Tetragonal CdZn3O4 from first principles

This crystal was derived from CdSn3O4 (P4mm; itself made from SnO by substitution) by replacing Sn by Zn.

How was it computed?
PBE+D3(BJ): plane-wave DFT (VASP), gave the structure

Computing times, on virtual CPUs of a shared server
Method | k-points | One run
PBE+D3(BJ) (VASP) | 10×10×4 | 2.1 min on 1 CPU
One run is the wall time to compute the 8-atom cell from scratch, at fixed geometry with those k-points, plus any analysis of its bands, orbitals and charges, which differs between methods.

The cell's proportions changed by 49% as it relaxed. A machine-learned potential finds that this structure, once disturbed, distorts and gains at least 336 meV per atom. The density of states is a broadened average over interpolated bands, and can be 20% or more from the value at the Fermi level itself.

What does the calculation predict?
Formation energy (eV/atom): PBE+D3(BJ) gives −0.932
Volume per atom (Å³): PBE+D3(BJ) gives 12.18
Density of states at E_F (states/eV per atom): PBE+D3(BJ) gives 0.07

It has no band gap in PBE+D3(BJ), and the states at the Fermi level are mainly O p and Zn d.

Where are the atoms?
{"space_group": "P4mm (No. 99)", "abc_angstrom": [3.951, 3.951, 6.24], "angles": [90, 90, 90], "sites": [["O", "2c", 0, 0.5, 0.9597], ["O", "2c", 0, 0.5, 0.4842], ["Cd", "1a", 0, 0, 0.1444], ["Zn", "1b", 0.5, 0.5, 0.4337], ["Zn", "1a", 0, 0, 0.6182], ["Zn", "1b", 0.5, 0.5, 0.9159]]}